Relaxed structures: Ge3Sn

Biaxial strain was applied to Ge3Sn in the (100) plane. Positive strain is tensile. Indices refer to the conventional cell of the ordered crystal (P-4m2). On the cubic axes of the simpler crystal in which Sn and Ge aren't told apart, (100) is of the type {110}. The atoms and the rest of the lattice relaxed, so that the only stress is the imposed one.

Ge3Sn (P-4m2), -2% biaxial strain in the (100) plane, relaxed in PBE (Quantum ESPRESSO):
{"group": "Pmm2", "cell": {"a": 4.147, "b": 4.282, "c": 5.882}, "sites": [["Ge", "1b", 0, 0.5, 0.2653], ["Ge", "1c", 0.5, 0, 0.7296], ["Ge", "1d", 0.5, 0.5, 0.5022], ["Sn", "1a", 0, 0, 0.0029]]}

Ge3Sn (P-4m2), -1% biaxial strain in the (100) plane, relaxed in PBE (Quantum ESPRESSO):
{"group": "Pmm2", "cell": {"a": 4.189, "b": 4.258, "c": 5.943}, "sites": [["Ge", "1b", 0, 0.5, 0.2663], ["Ge", "1c", 0.5, 0, 0.7311], ["Ge", "1d", 0.5, 0.5, 0.5011], ["Sn", "1a", 0, 0, 0.0014]]}

Ge3Sn (P-4m2), +1% biaxial strain in the (100) plane, relaxed in PBE (Quantum ESPRESSO):
{"group": "Pmm2", "cell": {"a": 4.209, "b": 4.274, "c": 6.063}, "sites": [["Ge", "1b", 0, 0.5, 0.266], ["Ge", "1c", 0.5, 0, 0.7317], ["Ge", "1d", 0.5, 0.5, 0.501], ["Sn", "1a", 0, 0, 0.0013]]}

Ge3Sn (P-4m2), +2% biaxial strain in the (100) plane, relaxed in PBE (Quantum ESPRESSO):
{"group": "Pmm2", "cell": {"a": 4.191, "b": 4.316, "c": 6.123}, "sites": [["Ge", "1b", 0, 0.5, 0.2651], ["Ge", "1c", 0.5, 0, 0.7308], ["Ge", "1d", 0.5, 0.5, 0.5017], ["Sn", "1a", 0, 0, 0.0025]]}

Ge3Sn (P-4m2), +2% biaxial strain in the (100) plane, other dimensions held, relaxed in PBE (Quantum ESPRESSO):
{"group": "Pmm2", "cell": {"a": 4.232, "b": 4.316, "c": 6.123}, "sites": [["Ge", "1b", 0, 0.5, 0.2656], ["Ge", "1c", 0.5, 0, 0.7317], ["Ge", "1d", 0.5, 0.5, 0.5011], ["Sn", "1a", 0, 0, 0.0016]]}
